Relaxed structures: Ba2Ga3Si

Biaxial strain was applied to Ba2Ga3Si in the (11-20) plane. Positive strain is tensile. The atoms and the rest of the lattice relaxed, so that the only stress is the imposed one.

Ba2Ga3Si (P6/mmm), relaxed in optPBE-vdW (VASP):
{"group": "P6/mmm", "cell": {"a": 8.782, "c": 5.1}, "sites": [["Ba", "1a", 0, 0, 0], ["Ba", "3f", 0, 0.5, 0], ["Ga", "6m", 0.1686, 0.3371, 0.5], ["Si", "2d", "1/3", "2/3", 0.5]]}

Ba2Ga3Si (P6/mmm), relaxed in HISS (our DFT code):
{"group": "P6/mmm", "cell": {"a": 8.644, "c": 5.14}, "sites": [["Ba", "1a", 0, 0, 0], ["Ba", "3f", 0, 0.5, 0], ["Ga", "6m", 0.1684, 0.3369, 0.5], ["Si", "2d", "1/3", "2/3", 0.5]]}

Ba2Ga3Si (P6/mmm), -1% biaxial strain in the (11-20) plane, relaxed in r2SCAN (our DFT code):
{"group": "Cmmm", "cell": {"a": 8.699, "b": 14.859, "c": 5.079}, "sites": [["Ba", "2a", 0, 0, 0], ["Ba", "2b", 0, 0.5, 0], ["Ba", "4e", 0.25, 0.25, 0], ["Ga", "4j", 0, 0.3319, 0.5], ["Ga", "8q", 0.2475, 0.0843, 0.5], ["Si", "4j", 0, 0.1664, 0.5]]}

Ba2Ga3Si (P6/mmm), -1% biaxial strain in the (11-20) plane, relaxed in PBEsol (our DFT code):
{"group": "Cmmm", "cell": {"a": 8.641, "b": 14.756, "c": 4.955}, "sites": [["Ba", "2a", 0, 0, 0], ["Ba", "2b", 0, 0.5, 0], ["Ba", "4e", 0.25, 0.25, 0], ["Ga", "4j", 0, 0.3318, 0.5], ["Ga", "8q", 0.2472, 0.0844, 0.5], ["Si", "4j", 0, 0.1664, 0.5]]}

Ba2Ga3Si (P6/mmm), -1% biaxial strain in the (11-20) plane, relaxed in optPBE-vdW (VASP):
{"group": "Cmmm", "cell": {"a": 8.818, "b": 15.06, "c": 5.049}, "sites": [["Ba", "2a", 0, 0, 0], ["Ba", "2b", 0, 0.5, 0], ["Ba", "4e", 0.25, 0.25, 0], ["Ga", "4j", 0, 0.3316, 0.5], ["Ga", "8q", 0.2471, 0.0844, 0.5], ["Si", "4j", 0, 0.1664, 0.5]]}

Ba2Ga3Si (P6/mmm), -1% biaxial strain in the (11-20) plane, relaxed in HISS (our DFT code):
{"group": "Cmmm", "cell": {"a": 8.672, "b": 14.823, "c": 5.088}, "sites": [["Ba", "2a", 0, 0, 0], ["Ba", "2b", 0, 0.5, 0], ["Ba", "4e", 0.25, 0.25, 0], ["Ga", "4j", 0, 0.3317, 0.5], ["Ga", "8q", 0.2474, 0.0843, 0.5], ["Si", "4j", 0, 0.1664, 0.5]]}

Ba2Ga3Si (P6/mmm), -2% biaxial strain in the (11-20) plane, relaxed in r2SCAN (our DFT code):
{"group": "Cmmm", "cell": {"a": 8.736, "b": 14.709, "c": 5.028}, "sites": [["Ba", "2a", 0, 0, 0], ["Ba", "2b", 0, 0.5, 0], ["Ba", "4e", 0.25, 0.25, 0], ["Ga", "4j", 0, 0.3321, 0.5], ["Ga", "8q", 0.2475, 0.0844, 0.5], ["Si", "4j", 0, 0.1662, 0.5]]}

Ba2Ga3Si (P6/mmm), -2% biaxial strain in the (11-20) plane, relaxed in PBEsol (our DFT code):
{"group": "Cmmm", "cell": {"a": 8.679, "b": 14.607, "c": 4.905}, "sites": [["Ba", "2a", 0, 0, 0], ["Ba", "2b", 0, 0.5, 0], ["Ba", "4e", 0.25, 0.25, 0], ["Ga", "4j", 0, 0.332, 0.5], ["Ga", "8q", 0.2471, 0.0846, 0.5], ["Si", "4j", 0, 0.1662, 0.5]]}

Ba2Ga3Si (P6/mmm), -2% biaxial strain in the (11-20) plane, relaxed in optPBE-vdW (VASP):
{"group": "Cmmm", "cell": {"a": 8.855, "b": 14.907, "c": 4.998}, "sites": [["Ba", "2a", 0, 0, 0], ["Ba", "2b", 0, 0.5, 0], ["Ba", "4e", 0.25, 0.25, 0], ["Ga", "4j", 0, 0.3318, 0.5], ["Ga", "8q", 0.2471, 0.0845, 0.5], ["Si", "4j", 0, 0.1661, 0.5]]}

Ba2Ga3Si (P6/mmm), -2% biaxial strain in the (11-20) plane, relaxed in HISS (our DFT code):
{"group": "Cmmm", "cell": {"a": 8.704, "b": 14.673, "c": 5.037}, "sites": [["Ba", "2a", 0, 0, 0], ["Ba", "2b", 0, 0.5, 0], ["Ba", "4e", 0.25, 0.25, 0], ["Ga", "4j", 0, 0.3319, 0.5], ["Ga", "8q", 0.2474, 0.0844, 0.5], ["Si", "4j", 0, 0.1662, 0.5]]}

Ba2Ga3Si (P6/mmm), -3% biaxial strain in the (11-20) plane, relaxed in r2SCAN (our DFT code) (doubtful: two programs disagree under PBEsol):
{"group": "Cmmm", "cell": {"a": 8.773, "b": 14.559, "c": 4.977}, "sites": [["Ba", "2a", 0, 0, 0], ["Ba", "2b", 0, 0.5, 0], ["Ba", "4e", 0.25, 0.25, 0], ["Ga", "4j", 0, 0.3323, 0.5], ["Ga", "8q", 0.2474, 0.0846, 0.5], ["Si", "4j", 0, 0.1659, 0.5]]}

Ba2Ga3Si (P6/mmm), -3% biaxial strain in the (11-20) plane, relaxed in PBEsol (our DFT code) (doubtful: two programs disagree under PBEsol):
{"group": "Cmmm", "cell": {"a": 8.72, "b": 14.458, "c": 4.855}, "sites": [["Ba", "2a", 0, 0, 0], ["Ba", "2b", 0, 0.5, 0], ["Ba", "4e", 0.25, 0.25, 0], ["Ga", "4j", 0, 0.3323, 0.5], ["Ga", "8q", 0.247, 0.0848, 0.5], ["Si", "4j", 0, 0.166, 0.5]]}

Ba2Ga3Si (P6/mmm), -3% biaxial strain in the (11-20) plane, relaxed in optPBE-vdW (VASP):
{"group": "Cmmm", "cell": {"a": 8.894, "b": 14.755, "c": 4.947}, "sites": [["Ba", "2a", 0, 0, 0], ["Ba", "2b", 0, 0.5, 0], ["Ba", "4e", 0.25, 0.25, 0], ["Ga", "4j", 0, 0.332, 0.5], ["Ga", "8q", 0.247, 0.0847, 0.5], ["Si", "4j", 0, 0.1659, 0.5]]}

Ba2Ga3Si (P6/mmm), -3% biaxial strain in the (11-20) plane, relaxed in HISS (our DFT code):
{"group": "Cmmm", "cell": {"a": 8.74, "b": 14.524, "c": 4.985}, "sites": [["Ba", "2a", 0, 0, 0], ["Ba", "2b", 0, 0.5, 0], ["Ba", "4e", 0.25, 0.25, 0], ["Ga", "4j", 0, 0.3321, 0.5], ["Ga", "8q", 0.2473, 0.0846, 0.5], ["Si", "4j", 0, 0.166, 0.5]]}

Ba2Ga3Si (P6/mmm), -3% biaxial strain in the (11-20) plane, relaxed in HSE06 (our DFT code):
{"group": "Cmmm", "cell": {"a": 8.799, "b": 14.612, "c": 4.975}, "sites": [["Ba", "2a", 0, 0, 0], ["Ba", "2b", 0, 0.5, 0], ["Ba", "4e", 0.25, 0.25, 0], ["Ga", "4j", 0, 0.332, 0.5], ["Ga", "8q", 0.2472, 0.0847, 0.5], ["Si", "4j", 0, 0.1658, 0.5]]}

Ba2Ga3Si (P6/mmm), -3% biaxial strain in the (11-20) plane, other dimensions held, relaxed in r2SCAN (our DFT code):
{"group": "Cmmm", "cell": {"a": 8.666, "b": 14.559, "c": 4.977}, "sites": [["Ba", "2a", 0, 0, 0], ["Ba", "2b", 0, 0.5, 0], ["Ba", "4e", 0.25, 0.25, 0], ["Ga", "4j", 0, 0.3322, 0.5], ["Ga", "8q", 0.2475, 0.0845, 0.5], ["Si", "4j", 0, 0.1661, 0.5]]}

Ba2Ga3Si (P6/mmm), -3% biaxial strain in the (11-20) plane, other dimensions held, relaxed in PBEsol (our DFT code):
{"group": "Cmmm", "cell": {"a": 8.605, "b": 14.458, "c": 4.855}, "sites": [["Ba", "2a", 0, 0, 0], ["Ba", "2b", 0, 0.5, 0], ["Ba", "4e", 0.25, 0.25, 0], ["Ga", "4j", 0, 0.3322, 0.5], ["Ga", "8q", 0.2472, 0.0847, 0.5], ["Si", "4j", 0, 0.1662, 0.5]]}

Ba2Ga3Si (P6/mmm), -3% biaxial strain in the (11-20) plane, other dimensions held, relaxed in optPBE-vdW (VASP):
{"group": "Cmmm", "cell": {"a": 8.782, "b": 14.755, "c": 4.947}, "sites": [["Ba", "2a", 0, 0, 0], ["Ba", "2b", 0, 0.5, 0], ["Ba", "4e", 0.25, 0.25, 0], ["Ga", "4j", 0, 0.332, 0.5], ["Ga", "8q", 0.2472, 0.0846, 0.5], ["Si", "4j", 0, 0.1661, 0.5]]}

Ba2Ga3Si (P6/mmm), -3% biaxial strain in the (11-20) plane, other dimensions held, relaxed in HISS (our DFT code):
{"group": "Cmmm", "cell": {"a": 8.645, "b": 14.524, "c": 4.985}, "sites": [["Ba", "2a", 0, 0, 0], ["Ba", "2b", 0, 0.5, 0], ["Ba", "4e", 0.25, 0.25, 0], ["Ga", "4j", 0, 0.3321, 0.5], ["Ga", "8q", 0.2474, 0.0845, 0.5], ["Si", "4j", 0, 0.1661, 0.5]]}
